Relaxed structures: Hf2SnSiO8

One point defect at a time was put into Hf2SnSiO8: Hf vacancy (4-fold site); Hf vacancy (8-fold site). The perfect cell has 24 atoms. Its lattice was held, and the atoms relaxed.

A neutral Hf vacancy (4-fold site) in Hf2SnSiO8 (I-4m2), 24-atom cell, spin-polarized, relaxed in PBEsol (VASP):
{"group": "P-4m2", "cell": {"a": 6.681, "c": 6.361}, "sites": [["Hf", "1c", 0.5, 0.5, 0.5], ["Hf", "2g", 0, 0.5, 0.7359], ["O", "4j", 0, 0.2018, 0.6404], ["O", "4j", 0, 0.3064, 0.0026], ["O", "4k", 0.1973, 0.5, 0.4541], ["O", "4k", 0.3192, 0.5, 0.8218], ["Si", "1b", 0.5, 0.5, 0], ["Si", "1d", 0, 0, 0.5], ["Sn", "2g", 0, 0.5, 0.2317]]}

A neutral Hf vacancy (8-fold site) in Hf2SnSiO8 (I-4m2), 24-atom cell, relaxed in PBEsol (VASP):
{"group": "P-4m2", "cell": {"a": 6.681, "c": 6.361}, "sites": [["Hf", "1a", 0, 0, 0], ["Hf", "2g", 0, 0.5, 0.2337], ["O", "4j", 0, 0.1919, 0.2769], ["O", "4j", 0, 0.311, 0.9302], ["O", "4k", 0.1238, 0.5, 0.5582], ["O", "4k", 0.2882, 0.5, 0.1964], ["Si", "2g", 0, 0.5, 0.7837], ["Sn", "1b", 0.5, 0.5, 0], ["Sn", "1d", 0, 0, 0.5]]}
